V4Ni8CuB2 (I-42m)

The starting structure is that of Ni9B2Si4 (I-42m), with Si replaced by V, and the Ni on one of its sites replaced by Cu.

Method
VASP relaxed the atoms and the lattice in PBE, with PBE PAW potentials (B, V_pv, Ni_pv, Cu), a 520 eV cutoff, Gaussian smearing of 0.1 eV and 7×7×7 k-points along the computed cell's own vectors. The spins are collinear and spin–orbit coupling is left out, so no moment has an orbital part. An atom's moment is the part within a sphere round it, so the atoms' moments needn't add up to the cell's. In a test, such moments on V to Ni lay typically 0.2 to 0.4 μB from measured ordered moments. In a test, a search of spin orders like the one below ended with antiparallel spins for three in four known antiferromagnets, and with parallel ones for seven in eight ferromagnets.

Computing times, on virtual CPUs of a shared server
Method | k-points | Work | Runs | Total CPU time
PBE (VASP) | 7×7×7 | 1 cell of 15 atoms, relaxed | 4 | 3.4 h
A total includes any relaxation, mostly from another method's geometry, and further runs for band edges, spin states, other properties or references, whose cells and meshes can differ.

A machine-learned potential finds that the relaxed structure, once disturbed, distorts and gains about 123 meV per atom or more. The PBE formation energy is against the pure elements, each relaxed by the same method, and has no fitted corrections. In a test on known compounds, such values lay typically 0.05 eV per atom from measured enthalpies, and over 0.18 in one case of ten.

Structure
The crystal is tetragonal, I-42m (No. 121), with a = 9.192 Å, c = 4.045 Å. These and the sites are of the conventional cell, and the computed one has 15 atoms.

Element | Site | Position | Spin moment in PBE (μB)
B | 4c | 0, 1/2, 0 | 0.00
V | 8i | 0.1591, 0.1591, 0.2079 | 0.91
Ni | 16j | 0.1885, 0.4236, 0.2445 | 0.14
Cu | 2b | 0, 0, 1/2 | 0.04

Results
Property | Method and value
Net spin moment of the 15-atom cell | PBE gives 5.14 μB
Formation energy | PBE gives 0.048 eV/atom
Volume | PBE gives 11.39 Å³ per atom

In PBE the state given has parallel spins, and no gap or one of under 0.1 eV. Its spins started with sizes of 2.5 μB on V and 1.5 μB on Ni. The crystal was first relaxed from a start with parallel spins, and two other patterns of signs were then tried at that geometry. The first state is the one given. The nearest other had antiparallel spins that cancel, and lay 18 meV per atom of V above it. An order that wasn't tried may lie lower. The relaxation kept the symmetry of the atoms and their starting spins. Any distortions of under 0.02 Å were then averaged out.

As the formation energy is positive, the crystal is unstable against its elements in this method.